Trigonal GaAl6As7 from first principles

The starting structure is that of AlAs (F-43m), with 1/7 of the Al replaced by Ga in one ordered arrangement.

We optimised the atoms and lattice with plane-wave PBE in VASP, keeping the symmetry. For comparison we relaxed it with the machine-learned potential PET-MAD-S 1.6.

Computing times, on virtual CPUs of a shared server
Method | k-points | One run
PBE (VASP) | 7×7×7 | 5.4 min on 2 CPUs
PET-MAD-S 1.6 | n/a | under 1 s on 1 CPU
One run is the wall time to compute the 14-atom cell from scratch, at fixed geometry with those k-points, plus any analysis of its bands, orbitals and charges, which differs between methods.

Property | Method and value
Band gap (eV) | PBE gives 1.20
Formation energy (eV/atom) | PBE gives −0.467, PET-MAD-S 1.6 gives −0.591
Volume per atom (Å³) | PBE gives 23.58, PET-MAD-S 1.6 gives 22.90
Bulk modulus (GPa) | PET-MAD-S 1.6 gives 68
Harmonic-mean electron mass (m_e) | PBE gives 0.095
Harmonic-mean hole mass (m_e) | PBE gives 0.21

In PBE the gap is direct; the valence edge is mainly As p; the conduction edge is mainly As s and Ga s.

At 0 K, PET-MAD-S 1.6 finds no imaginary vibration in a supercell of 56 atoms.

data_GaAl6As7
_symmetry_space_group_name_H-M 'R3m'
_symmetry_Int_Tables_number 160
_cell_length_a 4.056
_cell_length_b 4.056
_cell_length_c 69.502
_cell_angle_alpha 90
_cell_angle_beta 90
_cell_angle_gamma 120
loop_
_atom_site_label
_atom_site_fract_x
_atom_site_fract_y
_atom_site_fract_z
Al1 0 0 0
Al2 0 0 0.7143
Al3 0 0 0.4285
Al4 0 0 0.1428
Al5 0 0 0.5715
Al6 0 0 0.2858
Ga1 0 0 0.8571
As1 0 0 0.6786
As2 0 0 0.3928
As3 0 0 0.1071
As4 0 0 0.8213
As5 0 0 0.5358
As6 0 0 0.25
As7 0 0 0.9643

Al has 4 As at 2.48 Å; Ga has 4 As at 2.49 Å.